Monoclinic Cu2GeSTeSe from first principles

Cu2GeSTeSe was built from Cu2SnSSe2 (Cmc21) by replacing 50% of the Se by Te in an ordered pattern, then replacing Sn by Ge.

How was it computed?
We optimised the atoms and lattice with plane-wave r2SCAN in our DFT code, keeping the symmetry. We then ran the hybrid HSE06 (VASP) on the result. For comparison we relaxed it with PBEsol (our DFT code) and the hybrid PBE0-1/3+SOC (our DFT code).

Computing times, on virtual CPUs of a shared Intel Xeon server
Method | k-points | One run
r2SCAN (our DFT code) | 5×5×5 | 3.6 min on 2 CPUs
PBEsol (our DFT code) | 5×5×5 | 4.4 min on 1 CPU
HSE06 (VASP) | 3×3×3 | not given
PBE0-1/3+SOC (our DFT code) | 3×3×3 | 9.9 min on 16 CPUs
One run is the wall time to compute the 12-atom cell from scratch, at fixed geometry with those k-points, plus any analysis of its bands, orbitals and charges, which differs between methods. Semilocal runs correct the energies, forces and stresses of PBE0-1/3+SOC (our DFT code) for a coarse k-mesh, and a single run's time leaves them out.

The formation energy's elemental references include the S8 molecule. PBE0-1/3 is a global hybrid on PBE, with a third of exact exchange in place of PBE0's quarter. PBE0-1/3 typically makes a semiconductor's gap 1.1 eV too wide.

What does the calculation predict?
Property | Method and value
Band gap (eV) | r2SCAN gives 0.27, HSE06 gives 0.83, PBEsol gives 0.08, PBE0-1/3+SOC gives 2.20
Formation energy (eV/atom) | r2SCAN gives −0.234, PBEsol gives −0.177
Volume per atom (Å³) | r2SCAN gives 22.04, PBEsol gives 21.56, PBE0-1/3+SOC gives 22.23
Bulk modulus (GPa) | PBEsol gives 69
Shear modulus (GPa) | PBEsol gives 28
Debye temperature from elasticity (K) | PBEsol gives 266
Highest TO phonon at Γ (cm⁻¹) | r2SCAN gives 309, PBEsol gives 310

The r2SCAN gap is so narrow that the bands may be crossed or inverted.

What is known of its stability?
At 0 K, r2SCAN finds no imaginary vibration at the zone centre.

Where are the atoms?
Monoclinic, P21 (No. 4), with a = 6.810 Å, b = 6.507 Å, c = 6.835 Å, β = 119.2°
S 2a (0.338, 0.128, 0.003)
Cu 2a (0.018, 0.017, 0.705), 2a (0.347, 0.990, 0.310)
Te 2a (0.004, 0.127, 0.335)
Se 2a (0.344, 0.621, 0.340)
Ge 2a (0.349, 0.501, 0.015)

Ge has 2 S at 2.34 to 2.43, 1 Se at 2.37 and 1 Te at 2.56 Å.